Relaxed structures: NiB2VO6

In NiB2VO6, one Ni atom in 4 was replaced by Cr or Au. All runs used one cell of 40 atoms, in which the atoms and the lattice relaxed.

NiB2VO6 (R-3), spin-polarized, not the ground state, relaxed in PBEsol:
{"group": "R-3", "cell": {"a": 4.575, "c": 14.129}, "sites": [["B", "6c", 0, 0, 0.2488], ["Ni", "3a", 0, 0, 0], ["O", "18f", 0.0124, 0.7045, 0.2481], ["V", "3b", 0, 0, 0.5]]}

NiB2VO6 (R-3), spin-polarized, not the ground state, relaxed in r2SCAN:
{"group": "R-3", "cell": {"a": 4.592, "c": 14.263}, "sites": [["B", "6c", 0, 0, 0.2476], ["Ni", "3a", 0, 0, 0], ["O", "18f", 0.0145, 0.7078, 0.2472], ["V", "3b", 0, 0, 0.5]]}

Cr substituting for Ni in NiB2VO6 (R-3), 1 in 4, spin-polarized, not the ground state, relaxed in PBEsol:
{"group": "R-3", "cell": {"a": 9.148, "c": 14.184}, "sites": [["B", "6c", 0, 0, 0.2489], ["B", "18f", 0.0009, 0.499, 0.2496], ["Cr", "3a", 0, 0, 0], ["Ni", "9e", 0, 0.5, 0], ["O", "18f", 0.0041, 0.6537, 0.7519], ["O", "18f", 0.0071, 0.1544, 0.752], ["O", "18f", 0.0147, 0.1833, 0.0826], ["O", "18f", 0.0189, 0.8383, 0.5815], ["V", "3b", 0, 0, 0.5], ["V", "9d", 0, 0.5, 0.5]]}

Cr substituting for Ni in NiB2VO6 (R-3), 1 in 4, spin-polarized, not the ground state, relaxed in r2SCAN:
{"group": "R-3", "cell": {"a": 9.18, "c": 14.325}, "sites": [["B", "6c", 0, 0, 0.2472], ["B", "18f", 0.0005, 0.4988, 0.249], ["Cr", "3a", 0, 0, 0], ["Ni", "9e", 0, 0.5, 0], ["O", "18f", 0.0061, 0.6542, 0.753], ["O", "18f", 0.0093, 0.1543, 0.7531], ["O", "18f", 0.0155, 0.1838, 0.0826], ["O", "18f", 0.021, 0.8385, 0.5817], ["V", "3b", 0, 0, 0.5], ["V", "9d", 0, 0.5, 0.5]]}

Au substituting for Ni in NiB2VO6 (R-3), 1 in 4, spin-polarized, not the ground state, relaxed in PBEsol:
40
Lattice="-4.6254 2.6703 -4.7836 4.6259 2.6706 -4.7839 0 -5.3419 -4.7843" pbc="T T T"
V 2.307 -1.333 -11.954
O 0.74 -1.166 -10.79
O -1.389 -0.059 -10.789
B -0.005 0.002 -10.776
O 0.633 1.231 -10.789
Ni -0.005 -2.669 -9.562
Au 4.62 -2.669 -9.562
Ni 2.307 1.338 -9.562
O 1.682 -2.541 -8.372
O -3.052 -0.187 -8.372
O 1.354 2.735 -8.372
B -2.264 -1.308 -8.305
O -0.885 -1.266 -8.333
B 2.258 -1.299 -8.305
O 1.532 -0.125 -8.333
O -0.663 1.397 -8.333
B -0.01 2.613 -8.305
O -2.843 -2.562 -8.195
O 3.633 -1.173 -8.195
O -0.807 3.741 -8.195
V 2.307 -4.004 -7.17
V -0.005 0.002 -7.17
V 4.62 0.002 -7.17
O 0.796 -3.736 -6.145
O -3.644 1.177 -6.145
O 2.832 2.566 -6.145
O -1.365 -2.73 -5.968
B 0 -2.609 -6.035
O 0.653 -1.393 -6.007
O -1.543 0.13 -6.007
O 3.041 0.192 -5.968
B -2.269 1.303 -6.035
O 0.874 1.27 -6.007
B 2.253 1.313 -6.035
O -1.693 2.546 -5.968
Ni 2.307 -1.333 -4.778
O -0.644 -1.227 -3.551
B -0.006 0.003 -3.564
O 1.379 0.064 -3.551
O -0.751 1.171 -3.55
